Relaxed structures: Bi2Te2Se

One point defect at a time was put into a sheet of Bi2Te2Se: Bi-on-Se antisite; Bi-on-Te antisite. The perfect cell has 35 atoms. Its lattice was held, and the atoms relaxed.

A sheet of Bi2Te2Se, relaxed in PBE (GPAW):
35
Lattice="8.6621 7.5016 0 -10.8276 3.7508 0 0 0 20.2158" pbc="T T F"
Te -4.331 2.501 6.467
Te 0 2.501 6.467
Te -6.497 6.251 6.467
Te -2.166 6.251 6.467
Te 2.166 6.251 6.467
Te 6.497 6.251 6.467
Te 0 10.002 6.467
Bi -2.166 1.25 8.233
Bi -8.662 5.001 8.233
Bi -4.331 5.001 8.233
Bi 0 5.001 8.233
Bi 4.331 5.001 8.233
Bi -2.166 8.752 8.233
Bi 2.166 8.752 8.233
Se 0 0 10.108
Se -6.497 3.751 10.108
Se -2.166 3.751 10.108
Se 2.166 3.751 10.108
Se -4.331 7.502 10.108
Se 0 7.502 10.108
Se 4.331 7.502 10.108
Bi -4.331 2.501 11.983
Bi 0 2.501 11.983
Bi -6.497 6.251 11.983
Bi -2.166 6.251 11.983
Bi 2.166 6.251 11.983
Bi 6.497 6.251 11.983
Bi 0 10.002 11.983
Te -2.166 1.25 13.749
Te -8.662 5.001 13.749
Te -4.331 5.001 13.749
Te 0 5.001 13.749
Te 4.331 5.001 13.749
Te -2.166 8.752 13.749
Te 2.166 8.752 13.749

A neutral Bi-on-Se antisite in a sheet of Bi2Te2Se, 35-atom cell, spin-polarized, relaxed in PBE (GPAW):
35
Lattice="8.6621 7.5016 0 -10.8276 3.7508 0 0 0 20.2158" pbc="T T F"
Te 0.023 2.525 6.419
Te -4.461 2.564 6.423
Te -2.156 6.107 6.423
Te -6.376 6.332 6.423
Te 6.464 6.259 6.419
Te 0.01 9.97 6.419
Te 2.166 6.251 6.474
Bi -2.191 1.282 8.129
Bi -8.622 5.007 8.129
Bi -2.18 8.714 8.129
Bi -4.331 5.001 8.242
Bi 0.013 4.992 8.249
Bi 4.333 5.016 8.249
Bi 2.151 8.745 8.249
Bi 0 0 10.108
Se -6.515 3.731 10.117
Se -2.139 3.745 10.117
Se 2.174 3.725 10.099
Se -4.339 7.527 10.117
Se -0.027 7.507 10.099
Se 4.349 7.522 10.099
Bi -4.317 2.507 11.967
Bi -6.498 6.236 11.967
Bi -2.178 6.26 11.967
Bi 2.166 6.251 11.973
Bi 0.015 2.538 12.087
Bi 6.456 6.245 12.087
Bi 0.025 9.97 12.087
Te -4.331 5.001 13.742
Te -2.175 1.282 13.797
Te 4.211 4.92 13.792
Te -8.63 4.994 13.797
Te -0.01 5.145 13.792
Te -2.188 8.727 13.797
Te 2.296 8.688 13.792

A neutral Bi-on-Te antisite in a sheet of Bi2Te2Se, 35-atom cell, spin-polarized, relaxed in PBE (GPAW):
35
Lattice="8.6621 7.5016 0 -10.8276 3.7508 0 0 0 20.2158" pbc="T T F"
Bi 0 2.501 6.224
Te -4.32 2.491 6.489
Te -6.507 6.25 6.482
Te -2.159 6.243 6.482
Te 2.152 6.247 6.489
Te 6.5 6.261 6.482
Te 0.003 10.016 6.489
Bi -2.101 1.286 8.181
Bi -0.001 4.927 8.181
Bi -8.725 5.039 8.181
Bi -4.321 4.997 8.249
Bi 4.322 4.995 8.249
Bi -2.167 8.762 8.249
Bi 2.166 8.752 8.267
Se -10.821 3.748 10.112
Se -6.444 3.719 10.15
Se -2.171 3.746 10.112
Se 2.164 3.758 10.112
Se -4.331 7.502 10.104
Se 4.277 7.472 10.15
Se 0.001 7.563 10.15
Bi -4.345 2.5 11.97
Bi 0 2.501 12.026
Bi -2.16 6.241 11.989
Bi -6.508 6.252 11.989
Bi 2.172 6.263 11.97
Bi 6.502 6.261 11.989
Bi 0.007 9.991 11.97
Te -4.339 5.003 13.745
Te 4.336 5.007 13.745
Te -2.163 8.744 13.745
Te -2.148 1.23 13.768
Te -8.653 5.027 13.768
Te -0.027 4.996 13.768
Te 2.166 8.752 13.754
